Crystal record: Pt2Ni9Ge (I4/mmm)

Pt2Ni9Ge was derived from Pt2Ni9Ge (P4/mmm) by rearranging the Ge and Pt atoms into a pattern of space group I4/mmm.

We optimised the atoms and lattice with plane-wave r2SCAN in our DFT code, keeping the symmetry. We then ran BEEF-vdW (VASP) on the result. For comparison we relaxed it with PBEsol (our DFT code) and the machine-learned potential SevenNet-l3i5.

Computing times, on virtual CPUs of a shared AMD EPYC server
Method | k-points | One run
r2SCAN (our DFT code) | 7×7×7 | 2.6 min on 6 CPUs
r2SCAN (VASP) | 7×7×7 | not given
PBEsol (our DFT code) | 7×7×7 | 4.6 min on 2 CPUs
BEEF-vdW (VASP) | 7×7×7 | not given
r2SCAN+rVV10 (our DFT code) | 7×7×7 | 2.2 min on 4 CPUs
SevenNet-l3i5 | n/a | under 1 s on 1 CPU
One run is the wall time to compute the 24-atom cell from scratch, at fixed geometry with those k-points, plus any analysis of its bands, orbitals and charges, which differs between methods.

r2SCAN tends to overstate a metal's moments. BEEF-vdW is a GGA with nonlocal correlation for dispersion forces, fitted with surface chemistry in mind. The density of states is a broadened average over interpolated bands, and can be 20% or more from the value at the Fermi level itself. The spins were started parallel, and another order may lie lower.

The crystal is tetragonal, I4/mmm (No. 139), with a = 5.098 Å, c = 21.559 Å. Its sites are Ni 8g (0, 1/2, 0.1674), 16m (0.248, 0.248, 0.0843), 4c (0, 1/2, 0), 8f (1/4, 1/4, 1/4); Ge 4e (0, 0, 0.1679); Pt 4e (0, 0, 0.3335), 2b (0, 0, 1/2), 2a (0, 0, 0).

Property | r2SCAN | PBEsol | SevenNet-l3i5 | BEEF-vdW
Formation energy (eV/atom) | −0.123 | −0.138 | −0.132 | n/a
Spin moment per atom (μB) | 0.54 | 0.32 | n/a | 0.36
Volume per atom (Å³) | 11.67 | 11.43 | 11.85 | n/a
Bulk modulus (GPa) | n/a | 231 | 206 | n/a
Density of states within 0.4 eV of E_F (states/eV per atom) | 0.91 | 1.42 | n/a | 1.35
Shear modulus (GPa) | n/a | 91 | 70 | n/a
Debye temperature from elasticity (K) | n/a | 409 | 360 | n/a

It has no band gap in r2SCAN, and the states at the Fermi level are mainly Ni d.

At 0 K, PBEsol finds no imaginary vibration at the zone centre.